Relaxed structures: WMoN2

One point defect at a time was put into WMoN2: N vacancy (next to 4 Mo and 2 W); Mo vacancy. The perfect cell has 32 atoms. Its lattice was held, and the atoms relaxed.

A neutral N vacancy (next to 4 Mo and 2 W) in WMoN2 (Pmm2), 32-atom cell, relaxed in PBE (VASP):
{"group": "Fmm2", "cell": {"a": 11.487, "b": 11.523, "c": 9.96}, "sites": [["Mo", "16e", 0.125, 0.1252, 0.1217], ["Mo", "16e", 0.1254, 0.1241, 0.6237], ["N", "4a", 0, 0, 0.0383], ["N", "8b", 0.25, 0.25, 0.038], ["N", "8c", 0, 0.2431, 0.5406], ["N", "8d", 0.1233, 0, 0.2948], ["N", "8d", 0.1254, 0, 0.7911], ["N", "8d", 0.2478, 0, 0.541], ["N", "16e", 0.1251, 0.2499, 0.2949], ["W", "8c", 0, 0.1226, 0.3774], ["W", "8c", 0, 0.1257, 0.8765], ["W", "16e", 0.2489, 0.1249, 0.3771]]}

A neutral Mo vacancy in WMoN2 (Pmm2), 32-atom cell, relaxed in PBE (VASP):
{"group": "Fmm2", "cell": {"a": 11.487, "b": 11.523, "c": 9.96}, "sites": [["Mo", "4a", 0, 0, 0.6236], ["Mo", "8b", 0.25, 0.25, 0.1206], ["Mo", "8c", 0, 0.2416, 0.1236], ["Mo", "8d", 0.2478, 0, 0.6243], ["N", "8c", 0, 0.1228, 0.7964], ["N", "8c", 0, 0.1301, 0.2947], ["N", "16e", 0.1249, 0.1255, 0.5397], ["N", "16e", 0.1252, 0.1283, 0.0378], ["N", "16e", 0.2484, 0.1242, 0.2934], ["W", "8d", 0.1235, 0, 0.3752], ["W", "8d", 0.1242, 0, 0.8807], ["W", "16e", 0.1255, 0.2495, 0.8766]]}
